Relaxed structures: CaMg2PAs

In CaMg2PAs, every Ca atom was replaced by Sr or Ba. Each began in the structure of CaMg2PAs, and the atoms and the lattice relaxed within its symmetry.

CaMg2PAs (P3m1), relaxed in WC (Quantum ESPRESSO):
{"group": "P3m1", "cell": {"a": 4.279, "c": 6.961}, "sites": [["As", "1c", "2/3", "1/3", 0.7498], ["Ca", "1b", "1/3", "2/3", 0.9996], ["Mg", "1a", 0, 0, 0.6255], ["Mg", "1c", "2/3", "1/3", 0.355], ["P", "1a", 0, 0, 0.2458]]}

CaMg2PAs (P3m1), relaxed in vdW-DF3-opt1 (Quantum ESPRESSO):
{"group": "P3m1", "cell": {"a": 4.274, "c": 6.96}, "sites": [["As", "1c", "2/3", "1/3", 0.7493], ["Ca", "1b", "1/3", "2/3", 0.9996], ["Mg", "1a", 0, 0, 0.6254], ["Mg", "1c", "2/3", "1/3", 0.3552], ["P", "1a", 0, 0, 0.2461]]}

SrMg2PAs (P3m1), relaxed in PBEsol (VASP):
{"group": "P3m1", "cell": {"a": 4.339, "c": 7.26}, "sites": [["As", "1c", "2/3", "1/3", 0.7364], ["Mg", "1a", 0, 0, 0.6202], ["Mg", "1c", "2/3", "1/3", 0.3616], ["P", "1a", 0, 0, 0.2579], ["Sr", "1b", "1/3", "2/3", 0.9997]]}

SrMg2PAs (P3m1), relaxed in WC (Quantum ESPRESSO):
{"group": "P3m1", "cell": {"a": 4.342, "c": 7.262}, "sites": [["As", "1c", "2/3", "1/3", 0.7369], ["Mg", "1a", 0, 0, 0.6205], ["Mg", "1c", "2/3", "1/3", 0.3613], ["P", "1a", 0, 0, 0.2574], ["Sr", "1b", "1/3", "2/3", 0.9997]]}

SrMg2PAs (P3m1), relaxed in vdW-DF3-opt1 (Quantum ESPRESSO):
{"group": "P3m1", "cell": {"a": 4.338, "c": 7.265}, "sites": [["As", "1c", "2/3", "1/3", 0.7363], ["Mg", "1a", 0, 0, 0.6203], ["Mg", "1c", "2/3", "1/3", 0.3616], ["P", "1a", 0, 0, 0.2579], ["Sr", "1b", "1/3", "2/3", 0.9997]]}

SrMg2PAs (P3m1), relaxed in HSE06 (VASP):
{"group": "P3m1", "cell": {"a": 4.351, "c": 7.326}, "sites": [["As", "1c", "2/3", "1/3", 0.733], ["Mg", "1a", 0, 0, 0.6195], ["Mg", "1c", "2/3", "1/3", 0.3627], ["P", "1a", 0, 0, 0.261], ["Sr", "1b", "1/3", "2/3", 0.9995]]}

BaMg2PAs (P3m1), relaxed in r2SCAN (VASP):
{"group": "P3m1", "cell": {"a": 4.421, "c": 7.679}, "sites": [["As", "1c", "2/3", "1/3", 0.7206], ["Ba", "1b", "1/3", "2/3", 0.9992], ["Mg", "1a", 0, 0, 0.6138], ["Mg", "1c", "2/3", "1/3", 0.3693], ["P", "1a", 0, 0, 0.2728]]}

BaMg2PAs (P3m1), relaxed in PBEsol (VASP):
{"group": "P3m1", "cell": {"a": 4.402, "c": 7.578}, "sites": [["As", "1c", "2/3", "1/3", 0.725], ["Ba", "1b", "1/3", "2/3", 0.9997], ["Mg", "1a", 0, 0, 0.615], ["Mg", "1c", "2/3", "1/3", 0.3675], ["P", "1a", 0, 0, 0.2684]]}

BaMg2PAs (P3m1), relaxed in WC (Quantum ESPRESSO):
{"group": "P3m1", "cell": {"a": 4.41, "c": 7.595}, "sites": [["As", "1c", "2/3", "1/3", 0.7247], ["Ba", "1b", "1/3", "2/3", 0.9997], ["Mg", "1a", 0, 0, 0.6152], ["Mg", "1c", "2/3", "1/3", 0.3673], ["P", "1a", 0, 0, 0.2688]]}

BaMg2PAs (P3m1), relaxed in vdW-DF3-opt1 (Quantum ESPRESSO):
{"group": "P3m1", "cell": {"a": 4.407, "c": 7.611}, "sites": [["As", "1c", "2/3", "1/3", 0.7237], ["Ba", "1b", "1/3", "2/3", 0.9996], ["Mg", "1a", 0, 0, 0.615], ["Mg", "1c", "2/3", "1/3", 0.3677], ["P", "1a", 0, 0, 0.2697]]}

BaMg2PAs (P3m1), relaxed in HSE06 (VASP):
{"group": "P3m1", "cell": {"a": 4.418, "c": 7.651}, "sites": [["As", "1c", "2/3", "1/3", 0.7217], ["Ba", "1b", "1/3", "2/3", 0.9995], ["Mg", "1a", 0, 0, 0.6141], ["Mg", "1c", "2/3", "1/3", 0.3688], ["P", "1a", 0, 0, 0.2716]]}

SrMg2PAs (P3m1), held on the lattice of CaMg2PAs, relaxed in r2SCAN (VASP):
{"group": "P3m1", "cell": {"a": 4.287, "c": 7.037}, "sites": [["As", "1c", "2/3", "1/3", 0.7363], ["Mg", "1a", 0, 0, 0.6215], ["Mg", "1c", "2/3", "1/3", 0.3607], ["P", "1a", 0, 0, 0.2575], ["Sr", "1b", "1/3", "2/3", 0.9996]]}

SrMg2PAs (P3m1), held on the lattice of CaMg2PAs, relaxed in PBEsol (VASP):
{"group": "P3m1", "cell": {"a": 4.276, "c": 6.956}, "sites": [["As", "1c", "2/3", "1/3", 0.7406], ["Mg", "1a", 0, 0, 0.6224], ["Mg", "1c", "2/3", "1/3", 0.3591], ["P", "1a", 0, 0, 0.2534], ["Sr", "1b", "1/3", "2/3", 0]]}

SrMg2PAs (P3m1), held on the lattice of CaMg2PAs, relaxed in WC (Quantum ESPRESSO):
{"group": "P3m1", "cell": {"a": 4.279, "c": 6.96}, "sites": [["As", "1c", "2/3", "1/3", 0.741], ["Mg", "1a", 0, 0, 0.6226], ["Mg", "1c", "2/3", "1/3", 0.359], ["P", "1a", 0, 0, 0.2531], ["Sr", "1b", "1/3", "2/3", 0]]}

SrMg2PAs (P3m1), held on the lattice of CaMg2PAs, relaxed in vdW-DF3-opt1 (Quantum ESPRESSO):
{"group": "P3m1", "cell": {"a": 4.274, "c": 6.96}, "sites": [["As", "1c", "2/3", "1/3", 0.7403], ["Mg", "1a", 0, 0, 0.6224], ["Mg", "1c", "2/3", "1/3", 0.3593], ["P", "1a", 0, 0, 0.2537], ["Sr", "1b", "1/3", "2/3", 0]]}

SrMg2PAs (P3m1), held on the lattice of CaMg2PAs, relaxed in HSE06 (VASP):
{"group": "P3m1", "cell": {"a": 4.288, "c": 7.031}, "sites": [["As", "1c", "2/3", "1/3", 0.737], ["Mg", "1a", 0, 0, 0.6216], ["Mg", "1c", "2/3", "1/3", 0.3605], ["P", "1a", 0, 0, 0.2568], ["Sr", "1b", "1/3", "2/3", 0.9998]]}
